Relaxed structures: AgCuGa2O4

Hydrostatic pressure was applied to AgCuGa2O4. The atoms and the lattice relaxed at each pressure.

AgCuGa2O4 (P-6m2), relaxed in HSE06 (our DFT code):
{"group": "P-6m2", "cell": {"a": 2.989, "c": 11.897}, "sites": [["Ag", "1e", "2/3", "1/3", 0], ["Cu", "1b", 0, 0, 0.5], ["Ga", "2h", "1/3", "2/3", 0.2601], ["O", "2g", 0, 0, 0.3442], ["O", "2i", "2/3", "1/3", 0.1762]]}

AgCuGa2O4 (P-6m2), relaxed in PBEsol+U (our DFT code):
{"group": "P-6m2", "cell": {"a": 2.977, "c": 11.942}, "sites": [["Ag", "1e", "2/3", "1/3", 0], ["Cu", "1b", 0, 0, 0.5], ["Ga", "2h", "1/3", "2/3", 0.2586], ["O", "2g", 0, 0, 0.3431], ["O", "2i", "2/3", "1/3", 0.1743]]}

AgCuGa2O4 (P-6m2), relaxed in r2SCAN-L (VASP):
{"group": "P-6m2", "cell": {"a": 2.995, "c": 11.978}, "sites": [["Ag", "1e", "2/3", "1/3", 0], ["Cu", "1b", 0, 0, 0.5], ["Ga", "2h", "1/3", "2/3", 0.2603], ["O", "2g", 0, 0, 0.3446], ["O", "2i", "2/3", "1/3", 0.1763]]}

AgCuGa2O4 (P-6m2), relaxed in r2SCAN+D3(BJ) (GPAW):
{"group": "P-6m2", "cell": {"a": 2.975, "c": 11.965}, "sites": [["Ag", "1e", "2/3", "1/3", 0], ["Cu", "1b", 0, 0, 0.5], ["Ga", "2h", "1/3", "2/3", 0.2599], ["O", "2g", 0, 0, 0.345], ["O", "2i", "2/3", "1/3", 0.1751]]}

AgCuGa2O4 (P-6m2), at 1.5 GPa, relaxed in HSE06 (our DFT code):
{"group": "P-6m2", "cell": {"a": 2.978, "c": 11.877}, "sites": [["Ag", "1e", "2/3", "1/3", 0], ["Cu", "1b", 0, 0, 0.5], ["Ga", "2h", "1/3", "2/3", 0.2601], ["O", "2g", 0, 0, 0.3443], ["O", "2i", "2/3", "1/3", 0.176]]}

AgCuGa2O4 (P-6m2), at 1.5 GPa, relaxed in PBEsol (VASP):
{"group": "P-6m2", "cell": {"a": 2.97, "c": 11.867}, "sites": [["Ag", "1e", "2/3", "1/3", 0], ["Cu", "1b", 0, 0, 0.5], ["Ga", "2h", "1/3", "2/3", 0.2596], ["O", "2g", 0, 0, 0.345], ["O", "2i", "2/3", "1/3", 0.1747]]}

AgCuGa2O4 (P-6m2), at 1.5 GPa, relaxed in r2SCAN (our DFT code):
{"group": "P-6m2", "cell": {"a": 2.964, "c": 11.904}, "sites": [["Ag", "1e", "2/3", "1/3", 0], ["Cu", "1b", 0, 0, 0.5], ["Ga", "2h", "1/3", "2/3", 0.2604], ["O", "2g", 0, 0, 0.345], ["O", "2i", "2/3", "1/3", 0.1761]]}

AgCuGa2O4 (P-6m2), at 1.5 GPa, relaxed in PBEsol+U (our DFT code):
{"group": "P-6m2", "cell": {"a": 2.965, "c": 11.922}, "sites": [["Ag", "1e", "2/3", "1/3", 0], ["Cu", "1b", 0, 0, 0.5], ["Ga", "2h", "1/3", "2/3", 0.2586], ["O", "2g", 0, 0, 0.3433], ["O", "2i", "2/3", "1/3", 0.1741]]}

AgCuGa2O4 (P-6m2), at 1.5 GPa, relaxed in r2SCAN-L (VASP):
{"group": "P-6m2", "cell": {"a": 2.983, "c": 11.958}, "sites": [["Ag", "1e", "2/3", "1/3", 0], ["Cu", "1b", 0, 0, 0.5], ["Ga", "2h", "1/3", "2/3", 0.2602], ["O", "2g", 0, 0, 0.3447], ["O", "2i", "2/3", "1/3", 0.176]]}

AgCuGa2O4 (P-6m2), at 1.5 GPa, relaxed in r2SCAN+D3(BJ) (GPAW):
{"group": "P-6m2", "cell": {"a": 2.964, "c": 11.947}, "sites": [["Ag", "1e", "2/3", "1/3", 0], ["Cu", "1b", 0, 0, 0.5], ["Ga", "2h", "1/3", "2/3", 0.2599], ["O", "2g", 0, 0, 0.3451], ["O", "2i", "2/3", "1/3", 0.1748]]}

AgCuGa2O4 (P-6m2), at 3 GPa, relaxed in HSE06 (our DFT code):
{"group": "P-6m2", "cell": {"a": 2.967, "c": 11.857}, "sites": [["Ag", "1e", "2/3", "1/3", 0], ["Cu", "1b", 0, 0, 0.5], ["Ga", "2h", "1/3", "2/3", 0.26], ["O", "2g", 0, 0, 0.3444], ["O", "2i", "2/3", "1/3", 0.1757]]}

AgCuGa2O4 (P-6m2), at 3 GPa, relaxed in PBEsol (VASP):
{"group": "P-6m2", "cell": {"a": 2.958, "c": 11.85}, "sites": [["Ag", "1e", "2/3", "1/3", 0], ["Cu", "1b", 0, 0, 0.5], ["Ga", "2h", "1/3", "2/3", 0.2596], ["O", "2g", 0, 0, 0.3451], ["O", "2i", "2/3", "1/3", 0.1745]]}

AgCuGa2O4 (P-6m2), at 3 GPa, relaxed in r2SCAN (our DFT code):
{"group": "P-6m2", "cell": {"a": 2.954, "c": 11.885}, "sites": [["Ag", "1e", "2/3", "1/3", 0], ["Cu", "1b", 0, 0, 0.5], ["Ga", "2h", "1/3", "2/3", 0.2604], ["O", "2g", 0, 0, 0.3451], ["O", "2i", "2/3", "1/3", 0.1759]]}

AgCuGa2O4 (P-6m2), at 3 GPa, relaxed in PBEsol+U (our DFT code):
{"group": "P-6m2", "cell": {"a": 2.954, "c": 11.903}, "sites": [["Ag", "1e", "2/3", "1/3", 0], ["Cu", "1b", 0, 0, 0.5], ["Ga", "2h", "1/3", "2/3", 0.2586], ["O", "2g", 0, 0, 0.3434], ["O", "2i", "2/3", "1/3", 0.1739]]}

AgCuGa2O4 (P-6m2), at 3 GPa, relaxed in r2SCAN-L (VASP):
{"group": "P-6m2", "cell": {"a": 2.971, "c": 11.94}, "sites": [["Ag", "1e", "2/3", "1/3", 0], ["Cu", "1b", 0, 0, 0.5], ["Ga", "2h", "1/3", "2/3", 0.2601], ["O", "2g", 0, 0, 0.3448], ["O", "2i", "2/3", "1/3", 0.1758]]}

AgCuGa2O4 (P-6m2), at 3 GPa, relaxed in r2SCAN+D3(BJ) (GPAW):
{"group": "P-6m2", "cell": {"a": 2.954, "c": 11.93}, "sites": [["Ag", "1e", "2/3", "1/3", 0], ["Cu", "1b", 0, 0, 0.5], ["Ga", "2h", "1/3", "2/3", 0.2598], ["O", "2g", 0, 0, 0.3452], ["O", "2i", "2/3", "1/3", 0.1746]]}

AgCuGa2O4 (P-6m2), at 4.5 GPa, relaxed in HSE06 (our DFT code):
{"group": "P-6m2", "cell": {"a": 2.956, "c": 11.839}, "sites": [["Ag", "1e", "2/3", "1/3", 0], ["Cu", "1b", 0, 0, 0.5], ["Ga", "2h", "1/3", "2/3", 0.26], ["O", "2g", 0, 0, 0.3445], ["O", "2i", "2/3", "1/3", 0.1755]]}

AgCuGa2O4 (P-6m2), at 4.5 GPa, relaxed in PBEsol (VASP):
{"group": "P-6m2", "cell": {"a": 2.948, "c": 11.833}, "sites": [["Ag", "1e", "2/3", "1/3", 0], ["Cu", "1b", 0, 0, 0.5], ["Ga", "2h", "1/3", "2/3", 0.2595], ["O", "2g", 0, 0, 0.3452], ["O", "2i", "2/3", "1/3", 0.1743]]}

AgCuGa2O4 (P-6m2), at 4.5 GPa, relaxed in r2SCAN (our DFT code):
{"group": "P-6m2", "cell": {"a": 2.943, "c": 11.868}, "sites": [["Ag", "1e", "2/3", "1/3", 0], ["Cu", "1b", 0, 0, 0.5], ["Ga", "2h", "1/3", "2/3", 0.2603], ["O", "2g", 0, 0, 0.3452], ["O", "2i", "2/3", "1/3", 0.1757]]}

AgCuGa2O4 (P-6m2), at 4.5 GPa, relaxed in PBEsol+U (our DFT code):
{"group": "P-6m2", "cell": {"a": 2.943, "c": 11.885}, "sites": [["Ag", "1e", "2/3", "1/3", 0], ["Cu", "1b", 0, 0, 0.5], ["Ga", "2h", "1/3", "2/3", 0.2586], ["O", "2g", 0, 0, 0.3436], ["O", "2i", "2/3", "1/3", 0.1737]]}

AgCuGa2O4 (P-6m2), at 4.5 GPa, relaxed in r2SCAN-L (VASP):
{"group": "P-6m2", "cell": {"a": 2.96, "c": 11.922}, "sites": [["Ag", "1e", "2/3", "1/3", 0], ["Cu", "1b", 0, 0, 0.5], ["Ga", "2h", "1/3", "2/3", 0.2601], ["O", "2g", 0, 0, 0.3449], ["O", "2i", "2/3", "1/3", 0.1755]]}

AgCuGa2O4 (P-6m2), at 4.5 GPa, relaxed in r2SCAN+D3(BJ) (GPAW):
{"group": "P-6m2", "cell": {"a": 2.945, "c": 11.913}, "sites": [["Ag", "1e", "2/3", "1/3", 0], ["Cu", "1b", 0, 0, 0.5], ["Ga", "2h", "1/3", "2/3", 0.2597], ["O", "2g", 0, 0, 0.3453], ["O", "2i", "2/3", "1/3", 0.1743]]}
